Orthorhombic Ag5CuAu2 from first principles

Ag5CuAu2 was derived from Ag5Cu3 (Pmm2) by replacing 66.7% of the Cu by Au in an ordered pattern.

How was it computed?
The geometry is from r2SCAN (VASP, 500 eV cutoff) under symmetry constraints. Values from PBEsol (VASP) and the machine-learned potential MACE-MPA-0 follow a separate relaxation.

Computing times, on virtual CPUs of a shared Intel Xeon server
Method | k-points | One run
r2SCAN (VASP) | 12×6×5 | not given
r2SCAN (GPAW) | 12×6×5 | 3.1 min on 8 CPUs
PBEsol (VASP) | 12×6×5 | not given
MACE-MPA-0 | n/a | under 1 s on 1 CPU
One run is the wall time to compute the 8-atom cell from scratch, at fixed geometry with those k-points, plus any analysis of its bands, orbitals and charges, which differs between methods.

The density of states is a broadened average over interpolated bands, and can be 20% or more from the value at the Fermi level itself.

Where are the atoms?
Orthorhombic, Pmm2 (No. 25), with a = 2.907 Å, b = 5.831 Å, c = 7.884 Å
Cu 1a (0, 0, 0.989)
Au 2h (1/2, 0.244, 0.222)
Ag 1a (0, 0, 0.484), 1b (0, 1/2, 0.980), 1b (0, 1/2, 0.484), 2h (1/2, 0.240, 0.743)

What does the calculation predict?
Formation energy (eV/atom): r2SCAN gives −0.007, PBEsol gives −0.003, MACE-MPA-0 gives −0.001
Volume per atom (Å³): r2SCAN gives 16.71, PBEsol gives 16.10, MACE-MPA-0 gives 17.32
Bulk modulus (GPa): MACE-MPA-0 gives 95
Density of states within 0.4 eV of E_F (states/eV per atom): r2SCAN gives 0.27, PBEsol gives 0.28

It has no band gap in r2SCAN. The force field EAM disagrees on the bulk modulus, giving 119 GPa.

What is known of its stability?
At 0 K, MACE-MPA-0 finds no imaginary vibration in a supercell of 64 atoms.